Relaxed structures: Mg2PtAg

Shear strain was applied to Mg2PtAg between [100] and [001]. The strain is the decrease of the right angle between them, in hundredths of a radian. Indices refer to the conventional cell of the ordered crystal (P4/mmm). Only the atoms relaxed in the strained cells.

Mg2PtAg (P4/mmm), relaxed in PBEsol (VASP):
{"group": "P4/mmm", "cell": {"a": 3.057, "c": 7.08}, "sites": [["Ag", "1a", 0, 0, 0], ["Mg", "2h", 0.5, 0.5, 0.2687], ["Pt", "1b", 0, 0, 0.5]]}

Mg2PtAg (P4/mmm), +1.8% shear strain between [100] and [001], relaxed in PBEsol (VASP):
{"group": "P2/m", "cell": {"a": 3.057, "b": 3.057, "c": 7.08, "beta": 91.03}, "sites": [["Ag", "1a", 0, 0, 0], ["Mg", "2n", 0.497, 0.5, 0.2687], ["Pt", "1c", 0, 0, 0.5]]}

Mg2PtAg (P4/mmm), +3.6% shear strain between [100] and [001], relaxed in PBEsol (VASP):
{"group": "P2/m", "cell": {"a": 3.058, "b": 3.057, "c": 7.081, "beta": 92.07}, "sites": [["Ag", "1a", 0, 0, 0], ["Mg", "2n", 0.494, 0.5, 0.2688], ["Pt", "1c", 0, 0, 0.5]]}

Mg2PtAg (P4/mmm), +5.4% shear strain between [100] and [001], relaxed in PBEsol (VASP):
{"group": "P2/m", "cell": {"a": 3.058, "b": 3.057, "c": 7.082, "beta": 93.1}, "sites": [["Ag", "1a", 0, 0, 0], ["Mg", "2n", 0.4909, 0.5, 0.2688], ["Pt", "1c", 0, 0, 0.5]]}
